Relaxed structures: NpTe

Films of NpTe with (110) faces were cut to different thicknesses. Each has the bulk's composition, and bare surfaces. The in-plane lattice was held at the bulk's, and all atoms relaxed.

The (110) surface of NpTe (Fm-3m), 4.3 Å film, spin-polarized, relaxed in PBEsol (our DFT code):
4
Lattice="4.3147 0 0 0 6.1018 0 0 0 15.1503" pbc="T T F"
Te 2.157 0 6.013
Np 2.157 3.051 7.013
Np 0 0 8.137
Te 0 3.051 9.138

The (110) surface of NpTe (Fm-3m), 4.3 Å film, spin-polarized, relaxed in r2SCAN (VASP):
4
Lattice="4.4351 0 0 0 6.2721 0 0 0 15.1503" pbc="T T F"
Te 2.218 0 6.026
Np 2.218 3.136 6.98
Np 0 0 8.17
Te 0 3.136 9.124

The (110) surface of NpTe (Fm-3m), 6.5 Å film, spin-polarized, relaxed in r2SCAN (VASP):
6
Lattice="4.4351 0 0 0 6.2721 0 0 0 17.3006" pbc="T T F"
Te 2.218 0 6.323
Np 2.218 3.136 6.562
Np 0 0 8.65
Te 0 3.136 8.65
Np 2.218 3.136 10.739
Te 2.218 0 10.977

The (110) surface of NpTe (Fm-3m), 8.6 Å film, spin-polarized, relaxed in r2SCAN (VASP):
8
Lattice="4.4351 0 0 0 6.2721 0 0 0 19.4509" pbc="T T F"
Te 2.218 0 6.153
Np 2.218 3.136 6.636
Np 0 0 8.434
Te 0 3.136 8.749
Te 2.218 0 10.702
Np 2.218 3.136 11.017
Np 0 0 12.815
Te 0 3.136 13.298

The (110) surface of NpTe (Fm-3m), 10.8 Å film, spin-polarized, relaxed in LDA (our DFT code):
10
Lattice="4.2718 0 0 0 6.0412 0 0 0 21.6012" pbc="T T F"
Te 2.136 0 6.359
Np 2.136 3.021 6.709
Np 0 0 8.593
Te 0 3.021 8.72
Te 2.136 0 10.801
Np 2.136 3.021 10.801
Te 0 3.021 12.882
Np 0 0 13.008
Np 2.136 3.021 14.892
Te 2.136 0 15.242

The (110) surface of NpTe (Fm-3m), 10.8 Å film, spin-polarized, relaxed in r2SCAN (VASP):
10
Lattice="4.4351 0 0 0 6.2721 0 0 0 21.6012" pbc="T T F"
Te 2.218 0 6.183
Np 2.218 3.136 6.555
Np 0 0 8.48
Te 0 3.136 8.621
Te 2.218 0 10.801
Np 2.218 3.136 10.801
Te 0 3.136 12.98
Np 0 0 13.121
Np 2.218 3.136 15.047
Te 2.218 0 15.418
